Orthorhombic CuPb2Sn2 from first principles

CuPb2Sn2 was derived from AuPb2Sn2 (Cc; itself made from AuSn4 by substitution) by replacing Au by Cu.

The geometry is from r2SCAN (VASP, 500 eV cutoff) under symmetry constraints. Values from PBEsol (VASP) and the machine-learned potential PET-OMAD-S follow a separate relaxation.

Computing times, on virtual CPUs of a shared Intel Xeon server
Method | k-points | One run
r2SCAN (VASP) | 6×6×5 | 3.1 min on 16 CPUs
PBEsol (VASP) | 6×6×5 | 2.7 min on 6 CPUs
LAK (VASP) | 6×6×5 | 6.1 min on 12 CPUs
PET-OMAD-S | n/a | under 1 s on 1 CPU
One run is the wall time to compute the 10-atom cell from scratch, at fixed geometry with those k-points, plus any analysis of its bands, orbitals and charges, which differs between methods.

The density of states is a broadened average over interpolated bands, and can be 20% or more from the value at the Fermi level itself.

data_CuPb2Sn2
_symmetry_space_group_name_H-M 'Ccc2'
_symmetry_Int_Tables_number 37
_cell_length_a 6.556
_cell_length_b 12.175
_cell_length_c 6.46
_cell_angle_alpha 90
_cell_angle_beta 90
_cell_angle_gamma 90
loop_
_atom_site_label
_atom_site_fract_x
_atom_site_fract_y
_atom_site_fract_z
Sn1 0.0607 0.125 0.6812
Cu1 0.25 0.25 0.9882
Pb1 0.0829 0.376 0.3248

At 0 K, PET-OMAD-S finds almost no stiffness against one strain. In r2SCAN it is unstable against its elements.

Property | Method and value
Formation energy (eV/atom) | r2SCAN gives 0.115, PBEsol gives 0.046, PET-OMAD-S gives 0.051
Volume per atom (Å³) | r2SCAN gives 25.78, PBEsol gives 24.99, PET-OMAD-S gives 25.08
Density of states at E_F (states/eV per atom) | r2SCAN gives 0.50, PBEsol gives 0.52

It has no band gap in r2SCAN, and the states at the Fermi level are mainly Sn p and Pb p.